Relaxed structures: Zr3PdZn2

In Zr3PdZn2, a fraction x of the Zr atoms was replaced by Ta. Every composition used one cell of 12 atoms with 6 of these sites, and the atoms and the lattice relaxed.

Zr3PdZn2 (P4/mmm), relaxed in vdW-DF2 (VASP):
{"group": "P4/mmm", "cell": {"a": 3.417, "c": 10.221}, "sites": [["Pd", "1d", 0.5, 0.5, 0.5], ["Zn", "2h", 0.5, 0.5, 0.1653], ["Zr", "1a", 0, 0, 0], ["Zr", "2g", 0, 0, 0.3304]]}

Zr3PdZn2 (P4/mmm), relaxed in r2SCAN+D3(BJ)-ATM (our DFT code):
{"group": "P4/mmm", "cell": {"a": 3.318, "c": 9.919}, "sites": [["Pd", "1d", 0.5, 0.5, 0.5], ["Zn", "2h", 0.5, 0.5, 0.165], ["Zr", "1a", 0, 0, 0], ["Zr", "2g", 0, 0, 0.3314]]}

Zr3PdZn2 (P4/mmm), relaxed in HSE06 (our DFT code):
{"group": "P4/mmm", "cell": {"a": 3.339, "c": 9.947}, "sites": [["Pd", "1d", 0.5, 0.5, 0.5], ["Zn", "2h", 0.5, 0.5, 0.1656], ["Zr", "1a", 0, 0, 0], ["Zr", "2g", 0, 0, 0.3325]]}

Zr5TaPd2Zn4 (I4/mmm), relaxed in PBEsol (our DFT code):
{"group": "I4/mmm", "cell": {"a": 4.87, "c": 17.706}, "sites": [["Pd", "4d", 0, 0.5, 0.25], ["Ta", "2a", 0, 0, 0], ["Zn", "8g", 0, 0.5, 0.0795], ["Zr", "2b", 0, 0, 0.5], ["Zr", "4e", 0, 0, 0.1577], ["Zr", "4e", 0, 0, 0.3298]]}

ZrTa2PdZn2 (I4mm), unstable to distortion according to a learned potential, relaxed in PBEsol (our DFT code):
{"group": "I4mm", "cell": {"a": 4.86, "c": 16.733}, "sites": [["Pd", "4b", 0, 0.5, 0.2517], ["Ta", "2a", 0, 0, 0.3326], ["Ta", "2a", 0, 0, 0.6734], ["Ta", "2a", 0, 0, 0.8362], ["Ta", "2a", 0, 0, 0.9948], ["Zn", "4b", 0, 0.5, 0.0839], ["Zn", "4b", 0, 0.5, 0.4135], ["Zr", "2a", 0, 0, 0.1635], ["Zr", "2a", 0, 0, 0.5014]]}

ZrTa2PdZn2 (I4mm), unstable to distortion according to a learned potential, relaxed in vdW-DF2 (VASP):
{"group": "I4mm", "cell": {"a": 5.029, "c": 17.422}, "sites": [["Pd", "4b", 0, 0.5, 0.2514], ["Ta", "2a", 0, 0, 0.3329], ["Ta", "2a", 0, 0, 0.674], ["Ta", "2a", 0, 0, 0.8368], ["Ta", "2a", 0, 0, 0.9943], ["Zn", "4b", 0, 0.5, 0.0837], ["Zn", "4b", 0, 0.5, 0.4135], ["Zr", "2a", 0, 0, 0.1631], ["Zr", "2a", 0, 0, 0.5018]]}

ZrTa2PdZn2 (I4mm), unstable to distortion according to a learned potential, relaxed in r2SCAN+D3(BJ)-ATM (our DFT code):
{"group": "I4mm", "cell": {"a": 4.864, "c": 16.899}, "sites": [["Pd", "4b", 0, 0.5, 0.2518], ["Ta", "2a", 0, 0, 0.3325], ["Ta", "2a", 0, 0, 0.6739], ["Ta", "2a", 0, 0, 0.8364], ["Ta", "2a", 0, 0, 0.9945], ["Zn", "4b", 0, 0.5, 0.084], ["Zn", "4b", 0, 0.5, 0.4131], ["Zr", "2a", 0, 0, 0.1632], ["Zr", "2a", 0, 0, 0.5016]]}

ZrTa2PdZn2 (I4mm), unstable to distortion according to a learned potential, relaxed in HSE06 (our DFT code):
{"group": "I4mm", "cell": {"a": 4.886, "c": 17.045}, "sites": [["Pd", "4b", 0, 0.5, 0.2516], ["Ta", "2a", 0, 0, 0.3309], ["Ta", "2a", 0, 0, 0.6761], ["Ta", "2a", 0, 0, 0.836], ["Ta", "2a", 0, 0, 0.9941], ["Zn", "4b", 0, 0.5, 0.0846], ["Zn", "4b", 0, 0.5, 0.4126], ["Zr", "2a", 0, 0, 0.1635], ["Zr", "2a", 0, 0, 0.5019]]}

ZrTa5Pd2Zn4 (I4/mmm), unstable to distortion according to a learned potential, relaxed in PBEsol (our DFT code):
{"group": "I4/mmm", "cell": {"a": 4.846, "c": 16.548}, "sites": [["Pd", "4d", 0, 0.5, 0.25], ["Ta", "2a", 0, 0, 0], ["Ta", "4e", 0, 0, 0.1636], ["Ta", "4e", 0, 0, 0.3265], ["Zn", "8g", 0, 0.5, 0.0872], ["Zr", "2b", 0, 0, 0.5]]}

Ta3PdZn2 (P4/mmm), relaxed in r2SCAN (our DFT code):
{"group": "P4/mmm", "cell": {"a": 3.429, "c": 8.208}, "sites": [["Pd", "1d", 0.5, 0.5, 0.5], ["Ta", "1a", 0, 0, 0], ["Ta", "2g", 0, 0, 0.3323], ["Zn", "2h", 0.5, 0.5, 0.1668]]}

Ta3PdZn2 (P4/mmm), relaxed in PBEsol (our DFT code):
{"group": "P4/mmm", "cell": {"a": 3.417, "c": 8.134}, "sites": [["Pd", "1d", 0.5, 0.5, 0.5], ["Ta", "1a", 0, 0, 0], ["Ta", "2g", 0, 0, 0.3323], ["Zn", "2h", 0.5, 0.5, 0.1665]]}

Ta3PdZn2 (P4/mmm), relaxed in vdW-DF2 (VASP):
{"group": "P4/mmm", "cell": {"a": 3.544, "c": 8.419}, "sites": [["Pd", "1d", 0.5, 0.5, 0.5], ["Ta", "1a", 0, 0, 0], ["Ta", "2g", 0, 0, 0.3316], ["Zn", "2h", 0.5, 0.5, 0.1663]]}

Ta3PdZn2 (P4/mmm), relaxed in r2SCAN+D3(BJ)-ATM (our DFT code):
{"group": "P4/mmm", "cell": {"a": 3.417, "c": 8.2}, "sites": [["Pd", "1d", 0.5, 0.5, 0.5], ["Ta", "1a", 0, 0, 0], ["Ta", "2g", 0, 0, 0.3321], ["Zn", "2h", 0.5, 0.5, 0.1668]]}

Ta3PdZn2 (P4/mmm), relaxed in HSE06 (our DFT code):
{"group": "P4/mmm", "cell": {"a": 3.445, "c": 8.202}, "sites": [["Pd", "1d", 0.5, 0.5, 0.5], ["Ta", "1a", 0, 0, 0], ["Ta", "2g", 0, 0, 0.3339], ["Zn", "2h", 0.5, 0.5, 0.1677]]}
